Relaxed structures: Ga2Se5

In Ga2Se5, a fraction x of the Se atoms was replaced by Te. Every composition used one cell of 7 atoms with 5 of these sites, and the atoms and the lattice relaxed.

Ga2Se5 (C2/m), relaxed in rVV10 (our DFT code):
{"group": "C2/m", "cell": {"a": 12.429, "b": 3.87, "c": 9.175, "beta": 125.15}, "sites": [["Ga", "4i", 0.1185, 0.5, 0.3988], ["Se", "2a", 0, 0, 0], ["Se", "4i", 0.0897, 0.5, 0.8864], ["Se", "4i", 0.179, 0, 0.6064]]}

Ga2Se5 (C2/m), relaxed in LDA (GPAW):
{"group": "C2/m", "cell": {"a": 12.025, "b": 3.756, "c": 8.775, "beta": 125.17}, "sites": [["Ga", "4i", 0.1186, 0.5, 0.3968], ["Se", "2a", 0, 0, 0], ["Se", "4i", 0.0948, 0.5, 0.8922], ["Se", "4i", 0.1788, 0, 0.6104]]}

Ga2Se5 (C2/m), relaxed in r2SCAN+D4 (our DFT code):
{"group": "C2/m", "cell": {"a": 12.529, "b": 3.783, "c": 9.161, "beta": 125.91}, "sites": [["Ga", "4i", 0.1216, 0.5, 0.397], ["Se", "2a", 0, 0, 0], ["Se", "4i", 0.0838, 0.5, 0.8846], ["Se", "4i", 0.1794, 0, 0.6013]]}

Ga2Se5 (C2/m), relaxed in SCAN+rVV10 (VASP):
{"group": "C2/m", "cell": {"a": 12.488, "b": 3.783, "c": 9.15, "beta": 125.95}, "sites": [["Ga", "4i", 0.1207, 0.5, 0.3956], ["Se", "2a", 0, 0, 0], ["Se", "4i", 0.0857, 0.5, 0.8869], ["Se", "4i", 0.1787, 0, 0.6011]]}

Ga2Se5 (C2/m), relaxed in HSE06+D3(BJ) (our DFT code):
{"group": "C2/m", "cell": {"a": 12.13, "b": 3.742, "c": 8.833, "beta": 125.21}, "sites": [["Ga", "4i", 0.1193, 0.5, 0.3978], ["Se", "2a", 0, 0, 0], ["Se", "4i", 0.0907, 0.5, 0.8885], ["Se", "4i", 0.1798, 0, 0.6093]]}

Ga2TeSe4 (C2/m), relaxed in rVV10 (our DFT code):
{"group": "C2/m", "cell": {"a": 12.399, "b": 3.975, "c": 9.435, "beta": 125.1}, "sites": [["Ga", "4i", 0.1194, 0.5, 0.405], ["Se", "4i", 0.091, 0.5, 0.8713], ["Se", "4i", 0.1793, 0, 0.6027], ["Te", "2a", 0, 0, 0]]}

Ga2TeSe4 (C2/m), relaxed in r2SCAN+D4 (our DFT code):
{"group": "C2/m", "cell": {"a": 12.5, "b": 3.887, "c": 9.438, "beta": 125.87}, "sites": [["Ga", "4i", 0.1221, 0.5, 0.4024], ["Se", "4i", 0.0852, 0.5, 0.8699], ["Se", "4i", 0.179, 0, 0.5964], ["Te", "2a", 0, 0, 0]]}

Ga2TeSe4 (C2/m), relaxed in HSE06+D3(BJ) (our DFT code):
{"group": "C2/m", "cell": {"a": 12.107, "b": 3.85, "c": 9.043, "beta": 125.37}, "sites": [["Ga", "4i", 0.1198, 0.5, 0.4039], ["Se", "4i", 0.0935, 0.5, 0.8744], ["Se", "4i", 0.1807, 0, 0.606], ["Te", "2a", 0, 0, 0]]}

Ga2TeSe4 (C2/m), relaxed in LDA (CP2K):
{"group": "C2/m", "cell": {"a": 12.101, "b": 3.874, "c": 9.113, "beta": 125.28}, "sites": [["Ga", "4i", 0.1201, 0.5, 0.4048], ["Se", "4i", 0.0936, 0.5, 0.8734], ["Se", "4i", 0.1802, 0, 0.6049], ["Te", "2a", 0, 0, 0]]}

Ga2Te3Se2 (C2/m), relaxed in rVV10 (our DFT code):
{"group": "C2/m", "cell": {"a": 12.958, "b": 4.177, "c": 9.466, "beta": 124.98}, "sites": [["Ga", "4i", 0.118, 0.5, 0.4003], ["Se", "4i", 0.0851, 0.5, 0.8762], ["Te", "2a", 0, 0, 0], ["Te", "4i", 0.1788, 0, 0.6189]]}

Ga2Te3Se2 (C2/m), relaxed in LDA (GPAW):
{"group": "C2/m", "cell": {"a": 12.458, "b": 4.047, "c": 9.046, "beta": 125.03}, "sites": [["Ga", "4i", 0.1176, 0.5, 0.3985], ["Se", "4i", 0.0913, 0.5, 0.8825], ["Te", "2a", 0, 0, 0], ["Te", "4i", 0.178, 0, 0.6217]]}

Ga2Te3Se2 (C2/m), relaxed in r2SCAN+D4 (our DFT code):
{"group": "C2/m", "cell": {"a": 13.113, "b": 4.08, "c": 9.533, "beta": 125.98}, "sites": [["Ga", "4i", 0.1204, 0.5, 0.3968], ["Se", "4i", 0.079, 0.5, 0.8754], ["Te", "2a", 0, 0, 0], ["Te", "4i", 0.1784, 0, 0.6109]]}

Ga2Te3Se2 (C2/m), relaxed in SCAN+rVV10 (VASP):
{"group": "C2/m", "cell": {"a": 12.982, "b": 4.081, "c": 9.485, "beta": 125.74}, "sites": [["Ga", "4i", 0.12, 0.5, 0.397], ["Se", "4i", 0.0811, 0.5, 0.8763], ["Te", "2a", 0, 0, 0], ["Te", "4i", 0.1777, 0, 0.6119]]}

Ga2Te3Se2 (C2/m), relaxed in HSE06+D3(BJ) (our DFT code):
{"group": "C2/m", "cell": {"a": 12.526, "b": 4.028, "c": 9.114, "beta": 125.32}, "sites": [["Ga", "4i", 0.1163, 0.5, 0.3966], ["Se", "4i", 0.0905, 0.5, 0.8825], ["Te", "2a", 0, 0, 0], ["Te", "4i", 0.1783, 0, 0.6199]]}

Ga2Te4Se (C2/m), relaxed in rVV10 (our DFT code):
{"group": "C2/m", "cell": {"a": 13.277, "b": 4.171, "c": 9.738, "beta": 125.22}, "sites": [["Ga", "4i", 0.1192, 0.5, 0.3989], ["Se", "2a", 0, 0, 0], ["Te", "4i", 0.095, 0.5, 0.894], ["Te", "4i", 0.1785, 0, 0.6132]]}

Ga2Te4Se (C2/m), relaxed in r2SCAN+D4 (our DFT code):
{"group": "C2/m", "cell": {"a": 13.423, "b": 4.074, "c": 9.793, "beta": 126.08}, "sites": [["Ga", "4i", 0.1222, 0.5, 0.3977], ["Se", "2a", 0, 0, 0], ["Te", "4i", 0.0878, 0.5, 0.891], ["Te", "4i", 0.1796, 0, 0.6078]]}

Ga2Te4Se (C2/m), relaxed in HSE06+D3(BJ) (our DFT code):
{"group": "C2/m", "cell": {"a": 12.811, "b": 4.018, "c": 9.325, "beta": 125.0}, "sites": [["Ga", "4i", 0.1193, 0.5, 0.3991], ["Se", "2a", 0, 0, 0], ["Te", "4i", 0.0969, 0.5, 0.895], ["Te", "4i", 0.1794, 0, 0.6181]]}

Ga2Te4Se (C2/m), relaxed in LDA (CP2K):
{"group": "C2/m", "cell": {"a": 12.973, "b": 4.057, "c": 9.476, "beta": 125.39}, "sites": [["Ga", "4i", 0.1196, 0.5, 0.3976], ["Se", "2a", 0, 0, 0], ["Te", "4i", 0.0961, 0.5, 0.8956], ["Te", "4i", 0.1785, 0, 0.6131]]}

Ga2Te5 (C2/m), relaxed in rVV10 (our DFT code):
{"group": "C2/m", "cell": {"a": 13.291, "b": 4.277, "c": 9.951, "beta": 125.34}, "sites": [["Ga", "4i", 0.1206, 0.5, 0.4062], ["Te", "2a", 0, 0, 0], ["Te", "4i", 0.0964, 0.5, 0.8791], ["Te", "4i", 0.1808, 0, 0.6125]]}

Ga2Te5 (C2/m), relaxed in r2SCAN+D4 (our DFT code):
{"group": "C2/m", "cell": {"a": 13.453, "b": 4.176, "c": 10.022, "beta": 126.28}, "sites": [["Ga", "4i", 0.1232, 0.5, 0.4041], ["Te", "2a", 0, 0, 0], ["Te", "4i", 0.0897, 0.5, 0.8769], ["Te", "4i", 0.1817, 0, 0.6064]]}

Ga2Te5 (C2/m), relaxed in HSE06+D3(BJ) (our DFT code):
{"group": "C2/m", "cell": {"a": 12.855, "b": 4.125, "c": 9.507, "beta": 125.39}, "sites": [["Ga", "4i", 0.1204, 0.5, 0.4059], ["Te", "2a", 0, 0, 0], ["Te", "4i", 0.0996, 0.5, 0.8813], ["Te", "4i", 0.1824, 0, 0.6175]]}

Ga2Te5 (C2/m), relaxed in LDA (CP2K):
{"group": "C2/m", "cell": {"a": 12.994, "b": 4.167, "c": 9.669, "beta": 125.54}, "sites": [["Ga", "4i", 0.1212, 0.5, 0.4058], ["Te", "2a", 0, 0, 0], ["Te", "4i", 0.0978, 0.5, 0.8797], ["Te", "4i", 0.1817, 0, 0.6133]]}
